Relaxed structures: CoNi8

In CoNi8, every Ni atom was replaced by Mn, Pd or Pt. Each began in the structure of CoNi8, and the atoms and the lattice relaxed within its symmetry.

CoNi8 (I4/mmm), spin-polarized, relaxed in vdW-DF2 (VASP):
{"group": "I4/mmm", "cell": {"a": 7.653, "c": 3.606}, "sites": [["Co", "2a", 0, 0, 0], ["Ni", "8h", 0.1649, 0.1649, 0.5], ["Ni", "8i", 0, 0.3321, 0]]}

CoMn8 (I4/mmm), not the ground state, relaxed in vdW-DF2 (VASP) (doubtful):
{"group": "I4/mmm", "cell": {"a": 7.555, "c": 3.556}, "sites": [["Co", "2a", 0, 0, 0], ["Mn", "8h", 0.1655, 0.1655, 0.5], ["Mn", "8i", 0, 0.331, 0]]}

CoMn8 (I4/mmm), not the ground state, relaxed in HSE06 (our DFT code) (doubtful):
{"group": "I4/mmm", "cell": {"a": 7.32, "c": 3.436}, "sites": [["Co", "2a", 0, 0, 0], ["Mn", "8h", 0.166, 0.166, 0.5], ["Mn", "8i", 0, 0.332, 0]]}

CoMn8 (I4/mmm), not the ground state, relaxed in HISS (our DFT code) (doubtful):
{"group": "I4/mmm", "cell": {"a": 7.334, "c": 3.434}, "sites": [["Co", "2a", 0, 0, 0], ["Mn", "8h", 0.1657, 0.1657, 0.5], ["Mn", "8i", 0, 0.3327, 0]]}

CoPd8 (I4/mmm), spin-polarized, relaxed in vdW-DF2 (VASP):
{"group": "I4/mmm", "cell": {"a": 8.601, "c": 4.025}, "sites": [["Co", "2a", 0, 0, 0], ["Pd", "8h", 0.1624, 0.1624, 0.5], ["Pd", "8i", 0, 0.3289, 0]]}

CoPd8 (I4/mmm), spin-polarized, relaxed in HSE06 (our DFT code):
{"group": "I4/mmm", "cell": {"a": 8.263, "c": 3.896}, "sites": [["Co", "2a", 0, 0, 0], ["Pd", "8h", 0.1634, 0.1634, 0.5], ["Pd", "8i", 0, 0.3301, 0]]}

CoPd8 (I4/mmm), spin-polarized, relaxed in HISS (our DFT code):
{"group": "I4/mmm", "cell": {"a": 8.268, "c": 3.893}, "sites": [["Co", "2a", 0, 0, 0], ["Pd", "8h", 0.1631, 0.1631, 0.5], ["Pd", "8i", 0, 0.3303, 0]]}

CoPt8 (I4/mmm), spin-polarized, relaxed in vdW-DF2 (VASP):
{"group": "I4/mmm", "cell": {"a": 8.655, "c": 4.052}, "sites": [["Co", "2a", 0, 0, 0], ["Pt", "8h", 0.1617, 0.1617, 0.5], ["Pt", "8i", 0, 0.3283, 0]]}

CoMn8 (I4/mmm), held on the lattice of CoNi8, spin-polarized, relaxed in PBEsol (our DFT code):
{"group": "I4/mmm", "cell": {"a": 7.349, "c": 3.462}, "sites": [["Co", "2a", 0, 0, 0], ["Mn", "8h", 0.1649, 0.1649, 0.5], ["Mn", "8i", 0, 0.3301, 0]]}

CoMn8 (I4/mmm), held on the lattice of CoNi8, spin-polarized, relaxed in vdW-DF2 (VASP) (doubtful):
{"group": "I4/mmm", "cell": {"a": 7.652, "c": 3.607}, "sites": [["Co", "2a", 0, 0, 0], ["Mn", "8h", 0.1652, 0.1652, 0.5], ["Mn", "8i", 0, 0.3318, 0]]}

CoMn8 (I4/mmm), held on the lattice of CoNi8, spin-polarized, relaxed in r2SCAN (our DFT code) (doubtful):
{"group": "I4/mmm", "cell": {"a": 7.371, "c": 3.49}, "sites": [["Co", "2a", 0, 0, 0], ["Mn", "8h", 0.164, 0.164, 0.5], ["Mn", "8i", 0, 0.3244, 0]]}

CoMn8 (I4/mmm), held on the lattice of CoNi8, spin-polarized, relaxed in HSE06 (our DFT code) (doubtful):
{"group": "I4/mmm", "cell": {"a": 7.664, "c": 3.445}, "sites": [["Co", "2a", 0, 0, 0], ["Mn", "8h", 0.1643, 0.1643, 0.5], ["Mn", "8i", 0, 0.3363, 0]]}

CoMn8 (I4/mmm), held on the lattice of CoNi8, spin-polarized, relaxed in HISS (our DFT code) (doubtful):
{"group": "I4/mmm", "cell": {"a": 7.763, "c": 3.432}, "sites": [["Co", "2a", 0, 0, 0], ["Mn", "8h", 0.1645, 0.1645, 0.5], ["Mn", "8i", 0, 0.3301, 0]]}
